Relaxed structures: Y2O3

In Y2O3, one Y atom in 12 was replaced by Mo or Bi. All runs used one cell of 30 atoms, in which the atoms and the lattice relaxed.

Mo substituting for Y in Y2O3 (P-3m1), 1 in 12, spin-polarized, relaxed in HSE06 (VASP):
{"group": "P31m", "cell": {"a": 6.27, "c": 11.723}, "sites": [["Mo", "1a", 0, 0, 0.9036], ["O", "1a", 0, 0, 0.1714], ["O", "1a", 0, 0, 0.6047], ["O", "2b", "1/3", "2/3", 0.1767], ["O", "2b", "1/3", "2/3", 0.6888], ["O", "3c", 0, 0.3384, 0.9961], ["O", "3c", 0, 0.3798, 0.5], ["O", "3c", 0, 0.6781, 0.3233], ["O", "3c", 0, 0.7044, 0.8258], ["Y", "1a", 0, 0, 0.3877], ["Y", "2b", "1/3", "2/3", 0.3772], ["Y", "2b", "1/3", "2/3", 0.8771], ["Y", "3c", 0, 0.661, 0.6256], ["Y", "3c", 0, 0.6687, 0.1269]]}

Mo substituting for Y in Y2O3 (P-3m1), 1 in 12, spin-polarized, relaxed in PBEsol (VASP):
{"group": "P31m", "cell": {"a": 6.254, "c": 11.613}, "sites": [["Mo", "1a", 0, 0, 0.9047], ["O", "1a", 0, 0, 0.1739], ["O", "1a", 0, 0, 0.6052], ["O", "2b", "1/3", "2/3", 0.1762], ["O", "2b", "1/3", "2/3", 0.6894], ["O", "3c", 0, 0.3396, 0.996], ["O", "3c", 0, 0.3772, 0.5002], ["O", "3c", 0, 0.6769, 0.3229], ["O", "3c", 0, 0.706, 0.8265], ["Y", "1a", 0, 0, 0.3868], ["Y", "2b", "1/3", "2/3", 0.3767], ["Y", "2b", "1/3", "2/3", 0.8781], ["Y", "3c", 0, 0.6613, 0.6251], ["Y", "3c", 0, 0.6693, 0.1255]]}

Mo substituting for Y in Y2O3 (P-3m1), 1 in 12, spin-polarized, relaxed in r2SCAN (VASP):
{"group": "P31m", "cell": {"a": 6.29, "c": 11.74}, "sites": [["Mo", "1a", 0, 0, 0.0967], ["O", "1a", 0, 0, 0.3925], ["O", "1a", 0, 0, 0.8284], ["O", "2b", "1/3", "2/3", 0.3111], ["O", "2b", "1/3", "2/3", 0.8232], ["O", "3c", 0, 0.2948, 0.1742], ["O", "3c", 0, 0.3222, 0.6768], ["O", "3c", 0, 0.6233, 0.5001], ["O", "3c", 0, 0.6585, 0.0039], ["Y", "1a", 0, 0, 0.6121], ["Y", "2b", "1/3", "2/3", 0.1225], ["Y", "2b", "1/3", "2/3", 0.6231], ["Y", "3c", 0, 0.3315, 0.8738], ["Y", "3c", 0, 0.3388, 0.3747]]}

Bi substituting for Y in Y2O3 (P-3m1), 1 in 12, relaxed in HSE06 (VASP):
{"group": "P31m", "cell": {"a": 6.339, "c": 11.738}, "sites": [["Bi", "1a", 0, 0, 0.8711], ["O", "1a", 0, 0, 0.1716], ["O", "1a", 0, 0, 0.6783], ["O", "2b", "1/3", "2/3", 0.1823], ["O", "2b", "1/3", "2/3", 0.6746], ["O", "3c", 0, 0.3318, 0.5005], ["O", "3c", 0, 0.3724, 0.0017], ["O", "3c", 0, 0.6661, 0.8185], ["O", "3c", 0, 0.6679, 0.3253], ["Y", "1a", 0, 0, 0.374], ["Y", "2b", "1/3", "2/3", 0.3755], ["Y", "2b", "1/3", "2/3", 0.8778], ["Y", "3c", 0, 0.6622, 0.1266], ["Y", "3c", 0, 0.6635, 0.6224]]}

Bi substituting for Y in Y2O3 (P-3m1), 1 in 12, relaxed in PBEsol (VASP):
{"group": "P31m", "cell": {"a": 6.324, "c": 11.629}, "sites": [["Bi", "1a", 0, 0, 0.1249], ["O", "1a", 0, 0, 0.323], ["O", "1a", 0, 0, 0.8274], ["O", "2b", "1/3", "2/3", 0.3252], ["O", "2b", "1/3", "2/3", 0.8184], ["O", "3c", 0, 0.3324, 0.6752], ["O", "3c", 0, 0.3358, 0.1812], ["O", "3c", 0, 0.6335, 0.9979], ["O", "3c", 0, 0.6679, 0.5001], ["Y", "1a", 0, 0, 0.6256], ["Y", "2b", "1/3", "2/3", 0.1227], ["Y", "2b", "1/3", "2/3", 0.624], ["Y", "3c", 0, 0.3357, 0.3781], ["Y", "3c", 0, 0.3371, 0.8738]]}

Bi substituting for Y in Y2O3 (P-3m1), 1 in 12, relaxed in r2SCAN (VASP):
{"group": "P31m", "cell": {"a": 6.359, "c": 11.757}, "sites": [["Bi", "1a", 0, 0, 0.8725], ["O", "1a", 0, 0, 0.1721], ["O", "1a", 0, 0, 0.6779], ["O", "2b", "1/3", "2/3", 0.1819], ["O", "2b", "1/3", "2/3", 0.6747], ["O", "3c", 0, 0.3318, 0.5003], ["O", "3c", 0, 0.3697, 0.0019], ["O", "3c", 0, 0.6654, 0.8187], ["O", "3c", 0, 0.6678, 0.3252], ["Y", "1a", 0, 0, 0.3743], ["Y", "2b", "1/3", "2/3", 0.3757], ["Y", "2b", "1/3", "2/3", 0.8777], ["Y", "3c", 0, 0.6627, 0.1262], ["Y", "3c", 0, 0.6639, 0.6221]]}
